Mg2SnGe3O6 (Cm)

Mg2SnGe3O6 was derived from MgSn2O3 (C2/m; itself made from SnO by substitution) by replacing 75% of the Sn by Ge in an ordered pattern.

Method
r2SCAN: meta-GGA DFT (VASP), gave the structure
HSE06: hybrid DFT (VASP), at the r2SCAN geometry
PBEsol: plane-wave DFT (GPAW), relaxed for itself

Computing times, on virtual CPUs of a shared Intel Xeon server
Method | k-points | One run
r2SCAN (VASP) | 6×6×4 | not given
PBEsol (GPAW) | 6×6×4 | 3.2 min on 6 CPUs
r2SCANh (VASP) | 3×3×2 | not given
HSE06 (VASP) | 3×3×2 | not given
One run is the wall time to compute the 12-atom cell from scratch, at fixed geometry with those k-points, plus any analysis of its bands, orbitals and charges, which differs between methods.

A machine-learned potential finds that this structure, once disturbed, distorts and gains at least 56 meV per atom. Optical values are for the mean permittivity over polarisations, from direct transitions, broadened by 0.1 eV or more, and lack excitons, local fields and phonons. They have a k-mesh of their own (8×8×6), which can leave them a few per cent off. For HSE06 they come from the transitions of r2SCAN, all moved by the difference between the direct gaps, which can jump by a few tenths of an eV where that gap changes its k-point or its bands. The onset of absorption is not the band gap. In tests on known crystals, it was typically 23% too low in PBEsol and 8% too low in r2SCAN, but 9% too high with the hybrid HSE06.

Structure
data_Mg2SnGe3O6
_symmetry_space_group_name_H-M 'Cm'
_symmetry_Int_Tables_number 8
_cell_length_a 9.293
_cell_length_b 5.234
_cell_length_c 7.937
_cell_angle_alpha 90
_cell_angle_beta 111.42
_cell_angle_gamma 90
loop_
_atom_site_label
_atom_site_fract_x
_atom_site_fract_y
_atom_site_fract_z
O1 0.0036 0.2353 0.9996
O2 0.1365 0.2361 0.345
O3 0.3641 0.2546 0.6516
Mg1 0.3639 0 0.8383
Mg2 0.6473 0 0.1641
Ge1 0.3203 0 0.4393
Ge2 0.9743 0 0.1813
Ge3 0.0273 0 0.8114
Sn1 0.6585 0 0.5731

Properties
Method | Band gap (eV) | Formation energy (eV/atom) | Volume per atom (Å³) | Onset of strong absorption (10 per μm), in eV
r2SCAN | 2.09 | −1.657 | 14.98 | 2.77
HSE06 | 2.61 | n/a | n/a | 3.23
PBEsol | 1.71 | −1.574 | 14.91 | 2.46

In r2SCAN the gap is indirect; the valence edge is mainly O p, Ge s and Sn s; the conduction edge is mainly Ge s, Ge p and O p. The machine-learned potential SevenNet-l3i5 has no result, as it relaxes the crystal to another structure.